Relaxed structures: Zr3Ti3C2N4

A uniaxial stress strained Zr3Ti3C2N4 along [010]. Positive strain is tensile. Indices refer to the conventional cell of the ordered crystal (Cm). The atoms and the rest of the lattice relaxed, so that the only stress is the imposed one.

Zr3Ti3C2N4 (Cm), relaxed in PBEsol (VASP):
{"group": "Cm", "cell": {"a": 16.247, "b": 3.131, "c": 5.432, "beta": 109.51}, "sites": [["C", "2a", 0.2445, 0.5, 0.7518], ["C", "2a", 0.4251, 0, 0.0911], ["N", "2a", 0.0793, 0, 0.4226], ["N", "2a", 0.081, 0.5, 0.9041], ["N", "2a", 0.2452, 0, 0.2384], ["N", "2a", 0.4253, 0.5, 0.5946], ["Ti", "2a", 0.0026, 0.5, 0.5028], ["Ti", "2a", 0.165, 0, 0.828], ["Ti", "2a", 0.4996, 0.5, 0.9969], ["Zr", "2a", 0.1614, 0.5, 0.3276], ["Zr", "2a", 0.335, 0, 0.6712], ["Zr", "2a", 0.336, 0.5, 0.1707]]}

Zr3Ti3C2N4 (Cm), +1% uniaxial strain along [010], relaxed in r2SCAN (VASP):
{"group": "Cm", "cell": {"a": 16.336, "b": 3.187, "c": 5.464, "beta": 109.5}, "sites": [["C", "2a", 0.2447, 0.5, 0.7511], ["C", "2a", 0.4248, 0, 0.0917], ["N", "2a", 0.0798, 0, 0.422], ["N", "2a", 0.0811, 0.5, 0.9044], ["N", "2a", 0.2451, 0, 0.2387], ["N", "2a", 0.425, 0.5, 0.5949], ["Ti", "2a", 0.0026, 0.5, 0.5027], ["Ti", "2a", 0.1656, 0, 0.8272], ["Ti", "2a", 0.4988, 0.5, 0.9973], ["Zr", "2a", 0.1615, 0.5, 0.3274], ["Zr", "2a", 0.335, 0, 0.6721], ["Zr", "2a", 0.336, 0.5, 0.1702]]}

Zr3Ti3C2N4 (Cm), +1% uniaxial strain along [010], relaxed in PBEsol (VASP):
{"group": "Cm", "cell": {"a": 16.198, "b": 3.163, "c": 5.421, "beta": 109.45}, "sites": [["C", "2a", 0.2446, 0.5, 0.7516], ["C", "2a", 0.425, 0, 0.0916], ["N", "2a", 0.0795, 0, 0.4223], ["N", "2a", 0.081, 0.5, 0.9038], ["N", "2a", 0.2452, 0, 0.2382], ["N", "2a", 0.4252, 0.5, 0.595], ["Ti", "2a", 0.0027, 0.5, 0.5033], ["Ti", "2a", 0.1649, 0, 0.8275], ["Ti", "2a", 0.4996, 0.5, 0.9974], ["Zr", "2a", 0.1614, 0.5, 0.3271], ["Zr", "2a", 0.335, 0, 0.6711], ["Zr", "2a", 0.336, 0.5, 0.171]]}

Zr3Ti3C2N4 (Cm), +2% uniaxial strain along [010], relaxed in r2SCAN (VASP):
{"group": "Cm", "cell": {"a": 16.296, "b": 3.218, "c": 5.454, "beta": 109.48}, "sites": [["C", "2a", 0.2448, 0.5, 0.7509], ["C", "2a", 0.4246, 0, 0.0922], ["N", "2a", 0.08, 0, 0.4217], ["N", "2a", 0.081, 0.5, 0.9041], ["N", "2a", 0.245, 0, 0.2384], ["N", "2a", 0.4249, 0.5, 0.5954], ["Ti", "2a", 0.0027, 0.5, 0.5033], ["Ti", "2a", 0.1656, 0, 0.8267], ["Ti", "2a", 0.4988, 0.5, 0.998], ["Zr", "2a", 0.1614, 0.5, 0.3269], ["Zr", "2a", 0.335, 0, 0.672], ["Zr", "2a", 0.3361, 0.5, 0.1705]]}

Zr3Ti3C2N4 (Cm), +2% uniaxial strain along [010], relaxed in PBEsol (VASP):
{"group": "Cm", "cell": {"a": 16.152, "b": 3.194, "c": 5.411, "beta": 109.4}, "sites": [["C", "2a", 0.2448, 0.5, 0.7514], ["C", "2a", 0.4249, 0, 0.092], ["N", "2a", 0.0796, 0, 0.422], ["N", "2a", 0.0809, 0.5, 0.9035], ["N", "2a", 0.2451, 0, 0.238], ["N", "2a", 0.4251, 0.5, 0.5955], ["Ti", "2a", 0.0027, 0.5, 0.5037], ["Ti", "2a", 0.1649, 0, 0.8271], ["Ti", "2a", 0.4996, 0.5, 0.9979], ["Zr", "2a", 0.1613, 0.5, 0.3266], ["Zr", "2a", 0.3351, 0, 0.671], ["Zr", "2a", 0.3361, 0.5, 0.1712]]}

Zr3Ti3C2N4 (Cm), +3% uniaxial strain along [010], relaxed in r2SCAN (VASP):
{"group": "Cm", "cell": {"a": 16.258, "b": 3.25, "c": 5.443, "beta": 109.46}, "sites": [["C", "2a", 0.245, 0.5, 0.7506], ["C", "2a", 0.4245, 0, 0.0927], ["N", "2a", 0.0802, 0, 0.4214], ["N", "2a", 0.081, 0.5, 0.9037], ["N", "2a", 0.2449, 0, 0.2381], ["N", "2a", 0.4248, 0.5, 0.596], ["Ti", "2a", 0.0027, 0.5, 0.5038], ["Ti", "2a", 0.1656, 0, 0.8263], ["Ti", "2a", 0.4987, 0.5, 0.9985], ["Zr", "2a", 0.1613, 0.5, 0.3263], ["Zr", "2a", 0.335, 0, 0.6719], ["Zr", "2a", 0.3362, 0.5, 0.1707]]}

Zr3Ti3C2N4 (Cm), +3% uniaxial strain along [010], relaxed in PBEsol (VASP):
{"group": "Cm", "cell": {"a": 16.108, "b": 3.225, "c": 5.401, "beta": 109.36}, "sites": [["C", "2a", 0.2449, 0.5, 0.7512], ["C", "2a", 0.4248, 0, 0.0924], ["N", "2a", 0.0798, 0, 0.4217], ["N", "2a", 0.0809, 0.5, 0.9032], ["N", "2a", 0.245, 0, 0.2378], ["N", "2a", 0.425, 0.5, 0.596], ["Ti", "2a", 0.0028, 0.5, 0.5042], ["Ti", "2a", 0.1648, 0, 0.8266], ["Ti", "2a", 0.4995, 0.5, 0.9983], ["Zr", "2a", 0.1612, 0.5, 0.3261], ["Zr", "2a", 0.3351, 0, 0.671], ["Zr", "2a", 0.3362, 0.5, 0.1715]]}

Zr3Ti3C2N4 (Cm), +3% uniaxial strain along [010], other dimensions held, relaxed in r2SCAN (VASP):
{"group": "Cm", "cell": {"a": 16.379, "b": 3.25, "c": 5.475, "beta": 109.52}, "sites": [["C", "2a", 0.245, 0.5, 0.7506], ["C", "2a", 0.4244, 0, 0.0925], ["N", "2a", 0.0803, 0, 0.4215], ["N", "2a", 0.081, 0.5, 0.904], ["N", "2a", 0.245, 0, 0.2384], ["N", "2a", 0.4247, 0.5, 0.5958], ["Ti", "2a", 0.0028, 0.5, 0.5037], ["Ti", "2a", 0.1658, 0, 0.8263], ["Ti", "2a", 0.4984, 0.5, 0.9979], ["Zr", "2a", 0.1614, 0.5, 0.3264], ["Zr", "2a", 0.335, 0, 0.6722], ["Zr", "2a", 0.3362, 0.5, 0.1706]]}

Zr3Ti3C2N4 (Cm), +3% uniaxial strain along [010], other dimensions held, relaxed in PBEsol (VASP):
{"group": "Cm", "cell": {"a": 16.247, "b": 3.225, "c": 5.432, "beta": 109.51}, "sites": [["C", "2a", 0.2449, 0.5, 0.7511], ["C", "2a", 0.4246, 0, 0.0923], ["N", "2a", 0.0799, 0, 0.4217], ["N", "2a", 0.0809, 0.5, 0.9034], ["N", "2a", 0.2451, 0, 0.238], ["N", "2a", 0.4249, 0.5, 0.596], ["Ti", "2a", 0.0029, 0.5, 0.5042], ["Ti", "2a", 0.1651, 0, 0.8266], ["Ti", "2a", 0.4992, 0.5, 0.9981], ["Zr", "2a", 0.1612, 0.5, 0.3261], ["Zr", "2a", 0.335, 0, 0.6712], ["Zr", "2a", 0.3362, 0.5, 0.1714]]}
